Relaxed structures: In2O3

Biaxial strain was applied to In2O3 in the (001) plane. Positive strain is tensile. The atoms and the rest of the lattice relaxed, so that the only stress is the imposed one.

In2O3 (Ia-3), -1.2% biaxial strain in the (001) plane, relaxed in r2SCAN:
{"group": "Ibca", "cell": {"a": 10.036, "b": 10.036, "c": 10.279}, "sites": [["In", "8b", 0.25, 0.25, 0.25], ["In", "8c", 0.0343, 0, 0.75], ["In", "8d", 0.25, 0.0339, 0.5], ["In", "8e", 0, 0.25, 0.4665], ["O", "16f", 0.109, 0.1549, 0.618], ["O", "16f", 0.1178, 0.1086, 0.3469], ["O", "16f", 0.1561, 0.1184, 0.8891]]}

In2O3 (Ia-3), -1.2% biaxial strain in the (001) plane, relaxed in PBEsol:
{"group": "Ibca", "cell": {"a": 10.04, "b": 10.04, "c": 10.284}, "sites": [["In", "8b", 0.25, 0.25, 0.25], ["In", "8c", 0.0343, 0, 0.75], ["In", "8d", 0.25, 0.0339, 0.5], ["In", "8e", 0, 0.25, 0.4664], ["O", "16f", 0.1092, 0.1548, 0.618], ["O", "16f", 0.1179, 0.1088, 0.347], ["O", "16f", 0.1559, 0.1184, 0.889]]}

In2O3 (Ia-3), +1.2% biaxial strain in the (001) plane, relaxed in r2SCAN:
{"group": "Ibca", "cell": {"a": 10.035, "b": 10.28, "c": 10.28}, "sites": [["In", "8b", 0.25, 0.25, 0.25], ["In", "8c", 0.0344, 0, 0.75], ["In", "8d", 0.25, 0.0336, 0.5], ["In", "8e", 0, 0.25, 0.466], ["O", "16f", 0.1087, 0.1531, 0.6172], ["O", "16f", 0.1177, 0.1108, 0.3457], ["O", "16f", 0.1564, 0.1179, 0.8889]]}

In2O3 (Ia-3), +1.2% biaxial strain in the (001) plane, relaxed in PBEsol:
{"group": "Ibca", "cell": {"a": 10.039, "b": 10.284, "c": 10.284}, "sites": [["In", "8b", 0.25, 0.25, 0.25], ["In", "8c", 0.0344, 0, 0.75], ["In", "8d", 0.25, 0.0337, 0.5], ["In", "8e", 0, 0.25, 0.4659], ["O", "16f", 0.1089, 0.1531, 0.6172], ["O", "16f", 0.1177, 0.1109, 0.3458], ["O", "16f", 0.1562, 0.1178, 0.8888]]}

In2O3 (Ia-3), +2.4% biaxial strain in the (001) plane, relaxed in r2SCAN:
{"group": "Ibca", "cell": {"a": 9.911, "b": 10.402, "c": 10.402}, "sites": [["In", "8b", 0.25, 0.25, 0.25], ["In", "8c", 0.0348, 0, 0.75], ["In", "8d", 0.25, 0.0332, 0.5], ["In", "8e", 0, 0.25, 0.4659], ["O", "16f", 0.1073, 0.1516, 0.6165], ["O", "16f", 0.1174, 0.1117, 0.346], ["O", "16f", 0.1584, 0.1179, 0.8876]]}

In2O3 (Ia-3), +2.4% biaxial strain in the (001) plane, relaxed in PBEsol:
{"group": "Ibca", "cell": {"a": 9.916, "b": 10.406, "c": 10.406}, "sites": [["In", "8b", 0.25, 0.25, 0.25], ["In", "8c", 0.0348, 0, 0.75], ["In", "8d", 0.25, 0.0334, 0.5], ["In", "8e", 0, 0.25, 0.4659], ["O", "16f", 0.1075, 0.1516, 0.6166], ["O", "16f", 0.1174, 0.1118, 0.3461], ["O", "16f", 0.1582, 0.1177, 0.8876]]}

In2O3 (Ia-3), +2.4% biaxial strain in the (001) plane, other dimensions held, relaxed in r2SCAN:
{"group": "Ibca", "cell": {"a": 10.158, "b": 10.402, "c": 10.402}, "sites": [["In", "8b", 0.25, 0.25, 0.25], ["In", "8c", 0.0347, 0, 0.75], ["In", "8d", 0.25, 0.034, 0.5], ["In", "8e", 0, 0.25, 0.4656], ["O", "16f", 0.1098, 0.1532, 0.6162], ["O", "16f", 0.1167, 0.1119, 0.3456], ["O", "16f", 0.1564, 0.1169, 0.8878]]}

In2O3 (Ia-3), +2.4% biaxial strain in the (001) plane, other dimensions held, relaxed in PBEsol:
{"group": "Ibca", "cell": {"a": 10.162, "b": 10.406, "c": 10.406}, "sites": [["In", "8b", 0.25, 0.25, 0.25], ["In", "8c", 0.0348, 0, 0.75], ["In", "8d", 0.25, 0.0342, 0.5], ["In", "8e", 0, 0.25, 0.4655], ["O", "16f", 0.11, 0.1531, 0.6163], ["O", "16f", 0.1167, 0.1121, 0.3457], ["O", "16f", 0.1562, 0.1169, 0.8877]]}
